Relaxed structures: CoPt3GeSi3

Hydrostatic pressure was applied to CoPt3GeSi3. The atoms and the lattice relaxed at each pressure.

CoPt3GeSi3 (Pm), at 2 GPa, relaxed in PBE (VASP):
{"group": "Pm", "cell": {"a": 5.491, "b": 3.547, "c": 5.988, "beta": 90.69}, "sites": [["Co", "1a", 0.4977, 0, 0.3003], ["Ge", "1b", 0.7974, 0.5, 0.402], ["Pt", "1a", 0.0139, 0, 0.1894], ["Pt", "1b", 0.0046, 0.5, 0.8066], ["Pt", "1b", 0.4954, 0.5, 0.696], ["Si", "1a", 0.1893, 0, 0.5726], ["Si", "1a", 0.6677, 0, 0.9364], ["Si", "1b", 0.3341, 0.5, 0.0967]]}

CoPt3GeSi3 (Pm), at 4 GPa, relaxed in PBE (VASP):
{"group": "Pm", "cell": {"a": 5.475, "b": 3.533, "c": 5.967, "beta": 90.69}, "sites": [["Co", "1a", 0.4984, 0, 0.301], ["Ge", "1b", 0.7979, 0.5, 0.4021], ["Pt", "1a", 0.0146, 0, 0.189], ["Pt", "1b", 0.0037, 0.5, 0.8067], ["Pt", "1b", 0.4946, 0.5, 0.6954], ["Si", "1a", 0.1887, 0, 0.5724], ["Si", "1a", 0.6672, 0, 0.9366], ["Si", "1b", 0.3349, 0.5, 0.0968]]}

CoPt3GeSi3 (Pm), at 8 GPa, relaxed in PBE (VASP):
{"group": "Pm", "cell": {"a": 5.445, "b": 3.507, "c": 5.928, "beta": 90.69}, "sites": [["Co", "1a", 0.4997, 0, 0.3021], ["Ge", "1b", 0.7988, 0.5, 0.4023], ["Pt", "1a", 0.0159, 0, 0.1882], ["Pt", "1b", 0.0019, 0.5, 0.807], ["Pt", "1b", 0.4931, 0.5, 0.6944], ["Si", "1a", 0.1877, 0, 0.572], ["Si", "1a", 0.6664, 0, 0.9369], ["Si", "1b", 0.3365, 0.5, 0.097]]}
